Relaxed structures: BaCl2

A uniaxial stress strained BaCl2 along [001]. Positive strain is tensile. The atoms and the rest of the lattice relaxed, so that the only stress is the imposed one.

BaCl2 (Fm-3m), -1.5% uniaxial strain along [001], relaxed in PBE (VASP):
{"group": "I4/mmm", "cell": {"a": 5.233, "c": 7.261}, "sites": [["Ba", "2a", 0, 0, 0], ["Cl", "4d", 0, 0.5, 0.25]]}

BaCl2 (Fm-3m), -1.5% uniaxial strain along [001], relaxed in LDA (Quantum ESPRESSO):
{"group": "I4/mmm", "cell": {"a": 5.07, "c": 7.031}, "sites": [["Ba", "2a", 0, 0, 0], ["Cl", "4d", 0, 0.5, 0.25]]}

BaCl2 (Fm-3m), -0.75% uniaxial strain along [001], relaxed in PBE (VASP):
{"group": "I4/mmm", "cell": {"a": 5.223, "c": 7.316}, "sites": [["Ba", "2a", 0, 0, 0], ["Cl", "4d", 0, 0.5, 0.25]]}

BaCl2 (Fm-3m), -0.75% uniaxial strain along [001], relaxed in LDA (Quantum ESPRESSO):
{"group": "I4/mmm", "cell": {"a": 5.059, "c": 7.085}, "sites": [["Ba", "2a", 0, 0, 0], ["Cl", "4d", 0, 0.5, 0.25]]}

BaCl2 (Fm-3m), +0.75% uniaxial strain along [001], relaxed in PBE (VASP):
{"group": "I4/mmm", "cell": {"a": 5.202, "c": 7.427}, "sites": [["Ba", "2a", 0, 0, 0], ["Cl", "4d", 0, 0.5, 0.25]]}

BaCl2 (Fm-3m), +0.75% uniaxial strain along [001], relaxed in LDA (Quantum ESPRESSO):
{"group": "I4/mmm", "cell": {"a": 5.036, "c": 7.192}, "sites": [["Ba", "2a", 0, 0, 0], ["Cl", "4d", 0, 0.5, 0.25]]}

BaCl2 (Fm-3m), +1.5% uniaxial strain along [001], relaxed in PBE (VASP):
{"group": "I4/mmm", "cell": {"a": 5.192, "c": 7.482}, "sites": [["Ba", "2a", 0, 0, 0], ["Cl", "4d", 0, 0.5, 0.25]]}

BaCl2 (Fm-3m), +1.5% uniaxial strain along [001], relaxed in LDA (Quantum ESPRESSO):
{"group": "I4/mmm", "cell": {"a": 5.025, "c": 7.245}, "sites": [["Ba", "2a", 0, 0, 0], ["Cl", "4d", 0, 0.5, 0.25]]}

BaCl2 (Fm-3m), +1.5% uniaxial strain along [001], other dimensions held, relaxed in PBE (VASP):
{"group": "I4/mmm", "cell": {"a": 5.212, "c": 7.482}, "sites": [["Ba", "2a", 0, 0, 0], ["Cl", "4d", 0, 0.5, 0.25]]}

BaCl2 (Fm-3m), +1.5% uniaxial strain along [001], other dimensions held, relaxed in LDA (Quantum ESPRESSO):
{"group": "I4/mmm", "cell": {"a": 5.047, "c": 7.245}, "sites": [["Ba", "2a", 0, 0, 0], ["Cl", "4d", 0, 0.5, 0.25]]}
